Crystal record: Li2TiWF12 (R-3m)

The starting structure is that of NaSbF6 (Fm-3m), with Na replaced by Li and Sb replaced by equal parts of Ti and W in one ordered arrangement.

How was it computed?
Structure relaxed by PBE+D3(BJ) in the program VASP. Relaxed separately: the machine-learned potential PET-MAD-S 1.6+D3(BJ).

Computing times, on virtual CPUs of a shared server
Method | k-points | One run
PBE+D3(BJ) (VASP) | 5×5×5 | 3.3 min on 2 CPUs
PET-MAD-S 1.6+D3(BJ) | n/a | under 1 s on 1 CPU
One run is the wall time to compute the 16-atom cell from scratch, at fixed geometry with those k-points, plus any analysis of its bands, orbitals and charges, which differs between methods.

Spin-orbit coupling is left out of the properties listed below, though the crystal holds W.

Where are the atoms?
Trigonal, R-3m (No. 166, hexagonal axes), with a = 5.732 Å, c = 26.830 Å
Li 6c (0, 0, 0.2797)
F 18h (0.0254, 0.5127, 0.1269), 18h (0.3094, 0.1547, 0.0407)
Ti 3a (0, 0, 0)
W 3b (0, 0, 1/2)

Li has 3 F at 1.81 Å; Ti has 6 F at 1.88 Å; W has 6 F at 1.86 Å.

What does the calculation predict?
Method | Band gap (eV) | Formation energy (eV/atom) | Volume per atom (Å³)
PBE+D3(BJ) | 2.62 | −2.952 | 15.90
PET-MAD-S 1.6+D3(BJ) | n/a | −3.201 | 15.30

In PBE+D3(BJ) the gap is direct; the valence edge is mainly F p; the conduction edge is mainly W d and F p.

What is known of its stability?
At 0 K, PET-MAD-S 1.6+D3(BJ) finds it unstable, with imaginary vibration at the zone centre (down to 49i cm⁻¹).